Relaxed structures: MnPdGe

In MnPdGe, the spins of the Mn atoms were started parallel, alternating in sign from one plane of Mn to the next, or absent. The atoms, the lattice and the sizes of the moments relaxed in each state.

MnPdGe (P-62m), spins ferromagnetic, relaxed in PBE:
{"group": "P-62m", "cell": {"a": 6.743, "c": 3.474}, "sites": [["Ge", "1b", 0, 0, 0.5], ["Ge", "2c", "1/3", "2/3", 0], ["Mn", "3g", 0, 0.6026, 0.5], ["Pd", "3f", 0, 0.2701, 0]]}

MnPdGe (P-62m), spins ferromagnetic, relaxed in r2SCAN:
{"group": "P-62m", "cell": {"a": 6.626, "c": 3.647}, "sites": [["Ge", "1b", 0, 0, 0.5], ["Ge", "2c", "1/3", "2/3", 0], ["Mn", "3g", 0, 0.5885, 0.5], ["Pd", "3f", 0, 0.2603, 0]]}

MnPdGe (P-62m), spins alternating (0001) planes, relaxed in PBE:
{"group": "P-62m", "cell": {"a": 6.648, "c": 3.616}, "sites": [["Ge", "1b", 0, 0, 0.5], ["Ge", "2c", "1/3", "2/3", 0], ["Mn", "3g", 0, 0.5931, 0.5], ["Pd", "3f", 0, 0.2597, 0]]}

MnPdGe (P-62m), no spin, relaxed in PBE:
{"group": "P-62m", "cell": {"a": 6.345, "c": 3.694}, "sites": [["Ge", "1b", 0, 0, 0.5], ["Ge", "2c", "1/3", "2/3", 0], ["Mn", "3g", 0, 0.5879, 0.5], ["Pd", "3f", 0, 0.2585, 0]]}

MnPdGe (P-62m), no spin, relaxed in r2SCAN:
{"group": "P-62m", "cell": {"a": 6.255, "c": 3.707}, "sites": [["Ge", "1b", 0, 0, 0.5], ["Ge", "2c", "1/3", "2/3", 0], ["Mn", "3g", 0, 0.5858, 0.5], ["Pd", "3f", 0, 0.257, 0]]}
